Relaxed structures: VNi

In VNi, a fraction x of the Ni atoms was replaced by Cu. Every composition used one cell of 8 atoms with 4 of these sites, and the atoms and the lattice relaxed.

VNi (Pmma), spin-polarized, relaxed in r2SCAN (VASP):
{"group": "Pmma", "cell": {"a": 4.169, "b": 2.495, "c": 4.508}, "sites": [["Ni", "2e", 0.25, 0, 0.6667], ["V", "2f", 0.25, 0.5, 0.1815]]}

VNi (Pmma), spin-polarized, relaxed in PBEsol (Quantum ESPRESSO):
{"group": "Pmma", "cell": {"a": 4.12, "b": 2.473, "c": 4.498}, "sites": [["Ni", "2e", 0.25, 0, 0.6658], ["V", "2f", 0.25, 0.5, 0.179]]}

V4CuNi3 (Fmm2), relaxed in PBEsol (Quantum ESPRESSO):
{"group": "Fmm2", "cell": {"a": 4.931, "b": 8.29, "c": 9.076}, "sites": [["Cu", "4a", 0, 0, 0.4544], ["Ni", "4a", 0, 0, 0.9571], ["Ni", "8c", 0, 0.2497, 0.7944], ["V", "8b", 0.25, 0.25, 0.0382], ["V", "8d", 0.2482, 0, 0.7117]]}

V2CuNi (C2/m), unstable to distortion according to a learned potential, relaxed in PBEsol (Quantum ESPRESSO):
{"group": "C2/m", "cell": {"a": 8.345, "b": 4.9, "c": 6.19, "beta": 132.11}, "sites": [["Cu", "4i", 0.2028, 0, 0.6544], ["Ni", "4i", 0.2036, 0.5, 0.6585], ["V", "8j", 0.041, 0.252, 0.8323]]}

V4Cu3Ni (Fmm2), unstable to distortion according to a learned potential, relaxed in PBEsol (Quantum ESPRESSO):
{"group": "Fmm2", "cell": {"a": 4.875, "b": 8.395, "c": 9.29}, "sites": [["Cu", "4a", 0, 0, 0.0503], ["Cu", "8c", 0, 0.2496, 0.7004], ["Ni", "4a", 0, 0, 0.5486], ["V", "8b", 0.25, 0.25, 0.4554], ["V", "8d", 0.2483, 0, 0.7947]]}

VCu (Pmma), relaxed in r2SCAN (VASP):
{"group": "Pmma", "cell": {"a": 4.244, "b": 2.449, "c": 4.733}, "sites": [["Cu", "2f", 0.25, 0.5, 0.6454], ["V", "2e", 0.25, 0, 0.1524]]}
